Monoclinic Ca2Co2In from first principles

The starting structure is that of Ca2Pd2In (C2/c), with Pd replaced by Co.

VASP relaxed the atoms and the lattice in PBE, with PBE PAW potentials (Ca_pv, Co, In_d), a 520 eV cutoff, Gaussian smearing of 0.1 eV and 5×5×5 k-points along the computed cell's own vectors. The spins are collinear and spin–orbit coupling is left out, so no moment has an orbital part. An atom's moment is the part within a sphere round it, so the atoms' moments needn't add up to the cell's. In a test, such moments on V to Ni lay typically 0.2 to 0.4 μB from measured ordered moments. In a test, a search of spin orders like the one below ended with antiparallel spins for three in four known antiferromagnets, and with parallel ones for seven in eight ferromagnets.

Computing times, on virtual CPUs of a shared Intel Xeon server
Method | k-points | Work | Runs | Total CPU time
PBE (VASP) | 5×5×5 | 1 cell of 20 atoms, relaxed | 10 | 23 h
A total includes any relaxation, mostly from another method's geometry, and further runs for band edges, spin states, other properties or references, whose cells and meshes can differ.

The relaxed crystal lies within 0.1 Å of the higher symmetry C2/c. In a test of crystals so near a higher symmetry, about one in twenty had stopped over 1 meV per atom short of its minimum. The PBE formation energy is against the pure elements, each relaxed by the same method, and has no fitted corrections. In a test on known compounds, such values lay typically 0.05 eV per atom from measured enthalpies, and over 0.18 in one case of ten. It doesn't show whether the crystal is stable against other compounds.

The crystal is monoclinic (C2). Its 20-atom cell in fractional coordinates:
a, b, c = 5.642, 5.642, 15.622 Å; α, β, γ = 80.27°, 91.05°, 61.25°
Ca 0.2169 0.3103 0.1764
Ca 0.5134 0.7095 0.0736
Ca 0.7836 0.1891 0.3244
Ca 0.4865 0.7908 0.4256
Ca 0.2169 0.8103 0.6764
Ca 0.5134 0.2095 0.5736
Ca 0.7836 0.6891 0.8244
Ca 0.4865 0.2908 0.9256
Co 0.9967 0.3013 0.0026
Co 0.6961 0.7559 0.2474
Co 0.0066 0.1962 0.4988
Co 0.3051 0.7421 0.2512
Co 0.9967 0.8013 0.5026
Co 0.6961 0.2559 0.7474
Co 0.0066 0.6962 0.9988
Co 0.3051 0.2421 0.7512
In 0.8781 0.9969 0.125
In 0.1171 0.5079 0.375
In 0.8781 0.4969 0.625
In 0.1171 0.0079 0.875

Spin moments in μB, in the same order of atoms:
PBE: −0.07 −0.07 −0.01 0.01 0.07 0.07 0.01 −0.01 0.90 0.90 −0.91 0.91 −0.90 −0.90 0.91 −0.91 −0.07 0.00 0.07 0.00

Property | Method and value
Net spin moment of the 20-atom cell | PBE gives 0.00 μB
Formation energy | PBE gives −0.030 eV/atom
Volume | PBE gives 21.34 Å³ per atom

In PBE the state given has antiparallel spins that cancel, and no gap or one of under 0.1 eV. Its spins started with sizes of 2.5 μB on Co. The cell was doubled to hold this order. The crystal was first relaxed from a start with parallel spins, and two other patterns of signs were then tried at that geometry. The lower lay 2 meV per atom of Co below the first state, so it was relaxed in its turn and is the one given. The first had parallel spins, with a net moment of 5.48 μB for this cell. So small a difference leaves the true order open. The relaxation kept the symmetry of the atoms and their starting spins. Any distortions of under 0.02 Å were then averaged out. The crystal started in the space group C2/c and ended in C2. That change may belong to this one state at 0 K, and need not be seen in a sample.